Crystal record: TiNiGe2 (P4/nmm)

The starting structure is a calculated one from the Alexandria database (agm002322085).

Method
We optimised the atoms and lattice with plane-wave PBEsol in our DFT code, keeping the symmetry. We then ran the hybrid HSE06 (our DFT code) and the hybrid HSE03 (our DFT code) on the result. For comparison we relaxed it with the machine-learned potential MACE-MPA-0.

Computing times, on virtual CPUs of a shared AMD EPYC server
Method | k-points | One run
PBEsol (our DFT code) | 10×10×5 | 45 s on 1 CPU
r2SCAN (VASP) | 10×10×5 | not given
r2SCAN-L (VASP) | 10×10×5 | not given
HSE06 (our DFT code) | 10×10×5 | 2.2 min on 8 CPUs
HSE03 (our DFT code) | 10×10×5 | 64 s on 8 CPUs
MACE-MPA-0 | n/a | under 1 s on 1 CPU
One run is the wall time to compute the 8-atom cell from scratch, at fixed geometry with those k-points, plus any analysis of its bands, orbitals and charges, which differs between methods.

The properties listed below are for a state with no moment on Ni. HSE06 tends to make a metal's bands too wide and its moments too large, so a GGA is often nearer to measurement. HSE03 tends to make a metal's bands too wide and its moments too large, so a GGA is often nearer to measurement. HSE03 is the screened hybrid HSE with about the range that was first printed for it, which is shorter than HSE06's. The density of states is a broadened average over interpolated bands, and can be 20% or more from the value at the Fermi level itself.

Structure
The crystal is tetragonal (P4/nmm). Its primitive cell in extended XYZ format, in Å:
8
Lattice="3.6777 0 0 0 3.6777 0 0 0 8.3878" pbc="T T T"
Ti 1.839 0 2.151
Ti 0 1.839 6.237
Ni 0 0 0
Ni 1.839 1.839 0
Ge 0 0 4.194
Ge 1.839 1.839 4.194
Ge 1.839 0 6.893
Ge 0 1.839 1.494

Stability
At 0 K, PBEsol finds no imaginary vibration at the zone centre.

Properties
Property | Method and value
Formation energy (eV/atom) | PBEsol gives −0.532, MACE-MPA-0 gives −0.431
Volume per atom (Å³) | PBEsol gives 14.18, MACE-MPA-0 gives 14.88
Bulk modulus (GPa) | PBEsol gives 136, MACE-MPA-0 gives 121
Density of states at E_F (states/eV per atom) | PBEsol gives 0.75, HSE06 gives 0.51, HSE03 gives 0.56
Shear modulus (GPa) | PBEsol gives 77, MACE-MPA-0 gives 64
Debye temperature from elasticity (K) | PBEsol gives 442, MACE-MPA-0 gives 407
Highest phonon at Γ (cm⁻¹) | PBEsol gives 282, MACE-MPA-0 gives 265

It has no band gap in PBEsol, and the states at the Fermi level are mainly Ti d and Ni d. It has none in HSE06 or HSE03 either.